Relaxed structures: CaCuAs

In CaCuAs, one As atom in 8 was replaced by Ge or Te. All runs used one cell of 24 atoms, in which the atoms and the lattice relaxed.

CaCuAs (P63/mmc), relaxed in LDA (VASP):
{"group": "P6_3/mmc", "cell": {"a": 4.092, "c": 7.722}, "sites": [["As", "2d", "1/3", "2/3", 0.75], ["Ca", "2a", 0, 0, 0], ["Cu", "2c", "1/3", "2/3", 0.25]]}

CaCuAs (P63/mmc), relaxed in r2SCAN+D3(BJ)-ATM (our DFT code):
{"group": "P6_3/mmc", "cell": {"a": 4.143, "c": 7.865}, "sites": [["As", "2d", "1/3", "2/3", 0.75], ["Ca", "2a", 0, 0, 0], ["Cu", "2c", "1/3", "2/3", 0.25]]}

CaCuAs (P63/mmc), relaxed in HSE06 (our DFT code):
{"group": "P6_3/mmc", "cell": {"a": 4.197, "c": 7.918}, "sites": [["As", "2d", "1/3", "2/3", 0.75], ["Ca", "2a", 0, 0, 0], ["Cu", "2c", "1/3", "2/3", 0.25]]}

Ge substituting for As in CaCuAs (P63/mmc), 1 in 8, relaxed in r2SCAN (our DFT code):
{"group": "P-6m2", "cell": {"a": 8.287, "c": 8.051}, "sites": [["As", "1b", 0, 0, 0.5], ["As", "3j", 0.3341, 0.167, 0], ["As", "3k", 0.5006, 0.0013, 0.5], ["Ca", "2i", "2/3", "1/3", 0.2501], ["Ca", "6n", 0.1679, 0.3357, 0.2505], ["Cu", "1a", 0, 0, 0], ["Cu", "1d", "1/3", "2/3", 0.5], ["Cu", "3j", 0.0024, 0.5012, 0], ["Cu", "3k", 0.3333, 0.1667, 0.5], ["Ge", "1c", "1/3", "2/3", 0]]}

Ge substituting for As in CaCuAs (P63/mmc), 1 in 8, relaxed in PBEsol (our DFT code):
{"group": "P-6m2", "cell": {"a": 8.237, "c": 7.935}, "sites": [["As", "1a", 0, 0, 0], ["As", "3j", 0.5006, 0.0012, 0], ["As", "3k", 0.334, 0.167, 0.5], ["Ca", "2i", "2/3", "1/3", 0.2501], ["Ca", "6n", 0.1677, 0.3354, 0.2495], ["Cu", "1b", 0, 0, 0.5], ["Cu", "1c", "1/3", "2/3", 0], ["Cu", "3j", 0.3334, 0.1667, 0], ["Cu", "3k", 0.0018, 0.5009, 0.5], ["Ge", "1d", "1/3", "2/3", 0.5]]}

Ge substituting for As in CaCuAs (P63/mmc), 1 in 8, relaxed in r2SCAN+D3(BJ)-ATM (our DFT code):
{"group": "P-6m2", "cell": {"a": 8.257, "c": 7.968}, "sites": [["As", "1e", "2/3", "1/3", 0], ["As", "3j", 0.1673, 0.3346, 0], ["As", "3k", 0.0007, 0.5004, 0.5], ["Ca", "2h", "1/3", "2/3", 0.2499], ["Ca", "6n", 0.3311, 0.1655, 0.2495], ["Cu", "1a", 0, 0, 0], ["Cu", "1f", "2/3", "1/3", 0.5], ["Cu", "3j", 0, 0.5, 0], ["Cu", "3k", 0.1655, 0.331, 0.5], ["Ge", "1b", 0, 0, 0.5]]}

Ge substituting for As in CaCuAs (P63/mmc), 1 in 8, relaxed in HSE06 (our DFT code):
{"group": "P-6m2", "cell": {"a": 8.364, "c": 8.027}, "sites": [["As", "1e", "2/3", "1/3", 0], ["As", "3j", 0.1674, 0.3348, 0], ["As", "3k", 0.0005, 0.5002, 0.5], ["Ca", "2h", "1/3", "2/3", 0.2494], ["Ca", "6n", 0.3309, 0.1655, 0.2488], ["Cu", "1a", 0, 0, 0], ["Cu", "1f", "2/3", "1/3", 0.5], ["Cu", "3j", 0.5, 0, 0], ["Cu", "3k", 0.1658, 0.3316, 0.5], ["Ge", "1b", 0, 0, 0.5]]}

Te substituting for As in CaCuAs (P63/mmc), 1 in 8, relaxed in r2SCAN (our DFT code):
{"group": "P-6m2", "cell": {"a": 8.338, "c": 8.119}, "sites": [["As", "1e", "2/3", "1/3", 0], ["As", "3j", 0.166, 0.332, 0], ["As", "3k", 0.5019, 0.0039, 0.5], ["Ca", "2h", "1/3", "2/3", 0.2452], ["Ca", "6n", 0.3426, 0.1713, 0.243], ["Cu", "1a", 0, 0, 0], ["Cu", "1f", "2/3", "1/3", 0.5], ["Cu", "3j", 0.002, 0.501, 0], ["Cu", "3k", 0.177, 0.354, 0.5], ["Te", "1b", 0, 0, 0.5]]}

Te substituting for As in CaCuAs (P63/mmc), 1 in 8, relaxed in PBEsol (our DFT code):
{"group": "P-6m2", "cell": {"a": 8.288, "c": 7.987}, "sites": [["As", "1f", "2/3", "1/3", 0.5], ["As", "3j", 0.5019, 0.0038, 0], ["As", "3k", 0.166, 0.3319, 0.5], ["Ca", "2h", "1/3", "2/3", 0.2546], ["Ca", "6n", 0.3422, 0.1711, 0.2567], ["Cu", "1b", 0, 0, 0.5], ["Cu", "1e", "2/3", "1/3", 0], ["Cu", "3j", 0.1764, 0.3528, 0], ["Cu", "3k", 0.0018, 0.5009, 0.5], ["Te", "1a", 0, 0, 0]]}

Te substituting for As in CaCuAs (P63/mmc), 1 in 8, relaxed in LDA (VASP):
{"group": "P-6m2", "cell": {"a": 8.218, "c": 7.851}, "sites": [["As", "1e", "2/3", "1/3", 0], ["As", "3j", 0.1659, 0.3319, 0], ["As", "3k", 0.5019, 0.0038, 0.5], ["Ca", "2h", "1/3", "2/3", 0.2456], ["Ca", "6n", 0.3422, 0.1711, 0.2435], ["Cu", "1a", 0, 0, 0], ["Cu", "1f", "2/3", "1/3", 0.5], ["Cu", "3j", 0.0018, 0.5009, 0], ["Cu", "3k", 0.1762, 0.3525, 0.5], ["Te", "1b", 0, 0, 0.5]]}

Te substituting for As in CaCuAs (P63/mmc), 1 in 8, relaxed in r2SCAN+D3(BJ)-ATM (our DFT code):
{"group": "P-6m2", "cell": {"a": 8.302, "c": 8.046}, "sites": [["As", "1f", "2/3", "1/3", 0.5], ["As", "3j", 0.502, 0.0039, 0], ["As", "3k", 0.1659, 0.3319, 0.5], ["Ca", "2h", "1/3", "2/3", 0.2549], ["Ca", "6n", 0.3424, 0.1712, 0.2568], ["Cu", "1b", 0, 0, 0.5], ["Cu", "1e", "2/3", "1/3", 0], ["Cu", "3j", 0.1768, 0.3535, 0], ["Cu", "3k", 0.0019, 0.5009, 0.5], ["Te", "1a", 0, 0, 0]]}
